Relaxed structures: BaAgSb

In BaAgSb, one Sb atom in 12 (site 2 of 2) was replaced by Sn or Bi. All runs used one cell of 36 atoms, in which the atoms and the lattice relaxed.

Sn substituting for Sb (site 2 of 2) in BaAgSb (P-6m2), 1 in 12, relaxed in r2SCAN (VASP):
{"group": "P3m1", "cell": {"a": 9.667, "c": 14.226}, "sites": [["Ag", "1a", 0, 0, 0.4989], ["Ag", "1c", "2/3", "1/3", 0.1671], ["Ag", "1c", "2/3", "1/3", 0.8337], ["Ag", "3d", 0, 0.5, 0.4998], ["Ag", "3d", 0.1643, 0.3287, 0.166], ["Ag", "3d", 0.1666, 0.3333, 0.8326], ["Ba", "1b", "1/3", "2/3", 0.0016], ["Ba", "1b", "1/3", "2/3", 0.3331], ["Ba", "1b", "1/3", "2/3", 0.6661], ["Ba", "3d", 0.3319, 0.1659, 0.3333], ["Ba", "3d", 0.332, 0.166, 0.0013], ["Ba", "3d", 0.3334, 0.1667, 0.6655], ["Sb", "1a", 0, 0, 0.8273], ["Sb", "1c", "2/3", "1/3", 0.5006], ["Sb", "3d", 0.0001, 0.5001, 0.8305], ["Sb", "3d", 0.0013, 0.5006, 0.1697], ["Sb", "3d", 0.1669, 0.3339, 0.502], ["Sn", "1a", 0, 0, 0.1698]]}

Sn substituting for Sb (site 2 of 2) in BaAgSb (P-6m2), 1 in 12, relaxed in PBEsol (VASP):
{"group": "P3m1", "cell": {"a": 9.54, "c": 13.95}, "sites": [["Ag", "1a", 0, 0, 0.4979], ["Ag", "1c", "2/3", "1/3", 0.1676], ["Ag", "1c", "2/3", "1/3", 0.8332], ["Ag", "3d", 0.0001, 0.5001, 0.4996], ["Ag", "3d", 0.1648, 0.3297, 0.1667], ["Ag", "3d", 0.1666, 0.3333, 0.832], ["Ba", "1b", "1/3", "2/3", 0.0014], ["Ba", "1b", "1/3", "2/3", 0.3332], ["Ba", "1b", "1/3", "2/3", 0.666], ["Ba", "3d", 0.3324, 0.1662, 0.0013], ["Ba", "3d", 0.3325, 0.1662, 0.3335], ["Ba", "3d", 0.3332, 0.1666, 0.6654], ["Sb", "1a", 0, 0, 0.8276], ["Sb", "1c", "2/3", "1/3", 0.5006], ["Sb", "3d", 0, 0.5, 0.8305], ["Sb", "3d", 0.0012, 0.5006, 0.1697], ["Sb", "3d", 0.1669, 0.3338, 0.5022], ["Sn", "1a", 0, 0, 0.1701]]}

Bi substituting for Sb (site 2 of 2) in BaAgSb (P-6m2), 1 in 12, relaxed in r2SCAN (VASP):
{"group": "P3m1", "cell": {"a": 9.714, "c": 14.105}, "sites": [["Ag", "1a", 0, 0, 0.4997], ["Ag", "1c", "2/3", "1/3", 0.1669], ["Ag", "1c", "2/3", "1/3", 0.8326], ["Ag", "3d", 0.0001, 0.5, 0.5004], ["Ag", "3d", 0.1666, 0.3332, 0.8327], ["Ag", "3d", 0.1707, 0.3414, 0.1668], ["Ba", "1b", "1/3", "2/3", 0.3351], ["Ba", "1b", "1/3", "2/3", 0.6656], ["Ba", "1b", "1/3", "2/3", 0.9991], ["Ba", "3d", 0.333, 0.1665, 0.6656], ["Ba", "3d", 0.3342, 0.1671, 0.9995], ["Ba", "3d", 0.3343, 0.1671, 0.335], ["Bi", "1a", 0, 0, 0.1696], ["Sb", "1a", 0, 0, 0.8302], ["Sb", "1c", "2/3", "1/3", 0.5006], ["Sb", "3d", 0.0001, 0.5, 0.8303], ["Sb", "3d", 0.1667, 0.3333, 0.5003], ["Sb", "3d", 0.5007, 0.0013, 0.1697]]}

Bi substituting for Sb (site 2 of 2) in BaAgSb (P-6m2), 1 in 12, relaxed in PBEsol (VASP):
{"group": "P3m1", "cell": {"a": 9.582, "c": 13.828}, "sites": [["Ag", "1a", 0, 0, 0.4993], ["Ag", "1c", "2/3", "1/3", 0.1677], ["Ag", "1c", "2/3", "1/3", 0.8314], ["Ag", "3d", 0.0001, 0.5001, 0.5006], ["Ag", "3d", 0.1666, 0.3333, 0.8319], ["Ag", "3d", 0.1706, 0.3411, 0.1676], ["Ba", "1b", "1/3", "2/3", 0.3352], ["Ba", "1b", "1/3", "2/3", 0.6655], ["Ba", "1b", "1/3", "2/3", 0.9991], ["Ba", "3d", 0.3327, 0.1664, 0.6655], ["Ba", "3d", 0.3345, 0.1673, 0.9993], ["Ba", "3d", 0.3347, 0.1673, 0.3353], ["Bi", "1a", 0, 0, 0.1699], ["Sb", "1a", 0, 0, 0.8305], ["Sb", "1c", "2/3", "1/3", 0.5009], ["Sb", "3d", 0.0001, 0.5001, 0.8301], ["Sb", "3d", 0.1667, 0.3334, 0.5002], ["Sb", "3d", 0.5006, 0.0013, 0.1696]]}
